Relaxed structures: LaPd2Zn

One point defect at a time was put into LaPd2Zn: Zn vacancy; La vacancy; C interstitial. The perfect cell has 32 atoms. Its lattice was held, and the atoms relaxed.

A neutral Zn vacancy in LaPd2Zn (P63/mmc), 32-atom cell, relaxed in PBEsol (VASP):
{"group": "P-3m1", "cell": {"a": 8.804, "c": 9.393}, "sites": [["La", "2d", "1/3", "2/3", 0.7542], ["La", "6i", 0.1651, 0.3303, 0.2491], ["Pd", "2d", "1/3", "2/3", 0.0757], ["Pd", "2d", "1/3", "2/3", 0.4291], ["Pd", "6i", 0.1653, 0.3307, 0.9302], ["Pd", "6i", 0.1669, 0.3339, 0.5708], ["Zn", "1b", 0, 0, 0.5], ["Zn", "3e", 0, 0.5, 0], ["Zn", "3f", 0, 0.5, 0.5]]}

A neutral La vacancy in LaPd2Zn (P63/mmc), 32-atom cell, relaxed in PBEsol (VASP):
{"group": "P-6m2", "cell": {"a": 8.804, "c": 9.393}, "sites": [["La", "1c", "1/3", "2/3", 0], ["La", "3j", 0.3135, 0.1567, 0], ["La", "3k", 0.5047, 0.0094, 0.5], ["Pd", "2g", 0, 0, 0.221], ["Pd", "2h", "1/3", "2/3", 0.3296], ["Pd", "6n", 0.0003, 0.5001, 0.1737], ["Pd", "6n", 0.3375, 0.1687, 0.3192], ["Zn", "2i", "2/3", "1/3", 0.2408], ["Zn", "6n", 0.1683, 0.3366, 0.2571]]}

A neutral C interstitial in LaPd2Zn (P63/mmc), 32-atom cell, relaxed in PBEsol (VASP):
{"group": "Amm2", "cell": {"a": 9.393, "b": 8.804, "c": 15.248}, "sites": [["C", "2a", 0, 0, 0.9218], ["La", "2a", 0, 0, 0.1694], ["La", "2a", 0, 0, 0.6649], ["La", "2b", 0.5, 0, 0.3326], ["La", "2b", 0.5, 0, 0.8394], ["La", "4d", 0, 0.226, 0.4244], ["La", "4e", 0.5, 0.2431, 0.0854], ["Pd", "4c", 0.1664, 0, 0.8291], ["Pd", "4c", 0.1953, 0, 0.3341], ["Pd", "4c", 0.3137, 0, 0.1637], ["Pd", "4c", 0.3284, 0, 0.6711], ["Pd", "8f", 0.1841, 0.2445, 0.5865], ["Pd", "8f", 0.3249, 0.2466, 0.9188], ["Zn", "4c", 0.2108, 0, 0.9984], ["Zn", "4c", 0.2657, 0, 0.5022], ["Zn", "8f", 0.2534, 0.2484, 0.7524]]}
